Relaxed structures: CsHTe

Superlattices of CsHTe and RbHTe were built with (001) interfaces. Each has n planes of Cs and then n of Rb, and n was varied. Indices refer to the conventional cell of the ordered crystal (P21/m). Each stands free: its atoms and lattice relaxed, so the two kinds of layer share one in-plane lattice. The two pure crystals are given unstrained, in the same structure.

CsHTe (P21/m), relaxed in HSE06 (our DFT code):
{"group": "P2_1/m", "cell": {"a": 5.257, "b": 6.026, "c": 7.997, "beta": 102.06}, "sites": [["Cs", "2e", 0.2546, 0.25, 0.2479], ["H", "2e", 0.477, 0.75, 0.1148], ["Te", "2e", 0.2408, 0.25, 0.7443]]}

CsHTe (P21/m), relaxed in r2SCAN+D3(BJ)-ATM (our DFT code):
{"group": "P2_1/m", "cell": {"a": 5.101, "b": 6.016, "c": 7.89, "beta": 106.1}, "sites": [["Cs", "2e", 0.2556, 0.25, 0.2451], ["H", "2e", 0.4608, 0.75, 0.1038], ["Te", "2e", 0.2401, 0.25, 0.7417]]}

CsRbH2Te2 (Pm), 1 + 1 superlattice, relaxed in HSE06 (our DFT code):
{"group": "Pm", "cell": {"a": 5.132, "b": 5.916, "c": 7.827, "beta": 102.04}, "sites": [["Cs", "1b", 0.7428, 0.5, 0.7537], ["H", "1a", 0.534, 0, 0.8816], ["H", "1b", 0.4745, 0.5, 0.1104], ["Rb", "1a", 0.2522, 0, 0.2497], ["Te", "1a", 0.2374, 0, 0.7458], ["Te", "1b", 0.759, 0.5, 0.2587]]}

CsRbH2Te2 (Pm), 1 + 1 superlattice, relaxed in PBEsol (Quantum ESPRESSO):
{"group": "Pm", "cell": {"a": 4.966, "b": 5.798, "c": 7.636, "beta": 105.57}, "sites": [["Cs", "1b", 0.7362, 0.5, 0.7557], ["H", "1a", 0.5473, 0, 0.8969], ["H", "1b", 0.461, 0.5, 0.0956], ["Rb", "1a", 0.2595, 0, 0.2476], ["Te", "1a", 0.2305, 0, 0.742], ["Te", "1b", 0.7655, 0.5, 0.2623]]}

CsRbH2Te2 (Pm), 1 + 1 superlattice, relaxed in r2SCAN (our DFT code):
{"group": "Pm", "cell": {"a": 5.097, "b": 5.889, "c": 7.788, "beta": 103.38}, "sites": [["Cs", "1b", 0.7425, 0.5, 0.7553], ["H", "1a", 0.5379, 0, 0.8872], ["H", "1b", 0.4711, 0.5, 0.1039], ["Rb", "1a", 0.2537, 0, 0.2484], ["Te", "1a", 0.2375, 0, 0.7455], ["Te", "1b", 0.7573, 0.5, 0.2596]]}

CsRbH2Te2 (Pm), 1 + 1 superlattice, relaxed in r2SCAN+D3(BJ)-ATM (our DFT code):
{"group": "Pm", "cell": {"a": 5.015, "b": 5.866, "c": 7.718, "beta": 104.95}, "sites": [["Cs", "1b", 0.7427, 0.5, 0.7562], ["H", "1a", 0.5456, 0, 0.8918], ["H", "1b", 0.4632, 0.5, 0.0994], ["Rb", "1a", 0.2537, 0, 0.2478], ["Te", "1a", 0.2371, 0, 0.7443], ["Te", "1b", 0.7578, 0.5, 0.2605]]}

CsRbH2Te2 (P21/m), 2 + 2 superlattice, relaxed in PBEsol (Quantum ESPRESSO):
{"group": "P2_1/m", "cell": {"a": 4.95, "b": 5.816, "c": 14.718, "beta": 93.82}, "sites": [["Cs", "2e", 0.1143, 0.75, 0.3711], ["H", "2e", 0.1472, 0.75, 0.704], ["H", "2e", 0.3391, 0.25, 0.8047], ["Rb", "2e", 0.3944, 0.25, 0.1241], ["Te", "2e", 0.1098, 0.25, 0.8854], ["Te", "2e", 0.3871, 0.75, 0.627]]}

CsRbH2Te2 (P21/m), 2 + 2 superlattice, relaxed in r2SCAN (our DFT code):
{"group": "P2_1/m", "cell": {"a": 5.103, "b": 5.887, "c": 15.176, "beta": 95.75}, "sites": [["Cs", "2e", 0.1181, 0.75, 0.3713], ["H", "2e", 0.1609, 0.75, 0.7013], ["H", "2e", 0.3318, 0.25, 0.8087], ["Rb", "2e", 0.3878, 0.25, 0.1238], ["Te", "2e", 0.1165, 0.25, 0.8845], ["Te", "2e", 0.3841, 0.75, 0.6282]]}

CsRbH2Te2 (P21/m), 2 + 2 superlattice, relaxed in r2SCAN+D3(BJ)-ATM (our DFT code):
{"group": "P2_1/m", "cell": {"a": 5.004, "b": 5.879, "c": 14.936, "beta": 94.45}, "sites": [["Cs", "2e", 0.1172, 0.75, 0.3713], ["H", "2e", 0.1513, 0.75, 0.7018], ["H", "2e", 0.3403, 0.25, 0.8073], ["Rb", "2e", 0.3883, 0.25, 0.1242], ["Te", "2e", 0.1168, 0.25, 0.8846], ["Te", "2e", 0.3847, 0.75, 0.628]]}

CsRbH2Te2 (P21/m), 2 + 2 superlattice, relaxed in TM (VASP):
{"group": "P2_1/m", "cell": {"a": 4.927, "b": 5.863, "c": 14.515, "beta": 90.6}, "sites": [["Cs", "2e", 0.1114, 0.75, 0.3687], ["H", "2e", 0.1459, 0.75, 0.7056], ["H", "2e", 0.3406, 0.25, 0.8007], ["Rb", "2e", 0.3941, 0.25, 0.1266], ["Te", "2e", 0.1163, 0.25, 0.8871], ["Te", "2e", 0.3863, 0.75, 0.6244]]}

RbHTe (P21/m), relaxed in PBEsol (Quantum ESPRESSO):
{"group": "P2_1/m", "cell": {"a": 4.891, "b": 5.615, "c": 7.45, "beta": 105.51}, "sites": [["H", "2e", 0.4596, 0.75, 0.0953], ["Rb", "2e", 0.2646, 0.25, 0.2454], ["Te", "2e", 0.2278, 0.25, 0.7368]]}

RbHTe (P21/m), relaxed in r2SCAN (our DFT code):
{"group": "P2_1/m", "cell": {"a": 4.998, "b": 5.695, "c": 7.579, "beta": 103.25}, "sites": [["H", "2e", 0.4697, 0.75, 0.1045], ["Rb", "2e", 0.2603, 0.25, 0.2461], ["Te", "2e", 0.2339, 0.25, 0.7401]]}

RbHTe (P21/m), relaxed in r2SCAN+D3(BJ)-ATM (our DFT code):
{"group": "P2_1/m", "cell": {"a": 4.931, "b": 5.657, "c": 7.507, "beta": 104.15}, "sites": [["H", "2e", 0.4637, 0.75, 0.1014], ["Rb", "2e", 0.2602, 0.25, 0.2455], ["Te", "2e", 0.2337, 0.25, 0.7394]]}

RbHTe (P21/m), relaxed in TM (VASP):
{"group": "P2_1/m", "cell": {"a": 4.854, "b": 5.647, "c": 7.451, "beta": 105.77}, "sites": [["H", "2e", 0.4532, 0.75, 0.1005], ["Rb", "2e", 0.2621, 0.25, 0.2406], ["Te", "2e", 0.2317, 0.25, 0.7349]]}
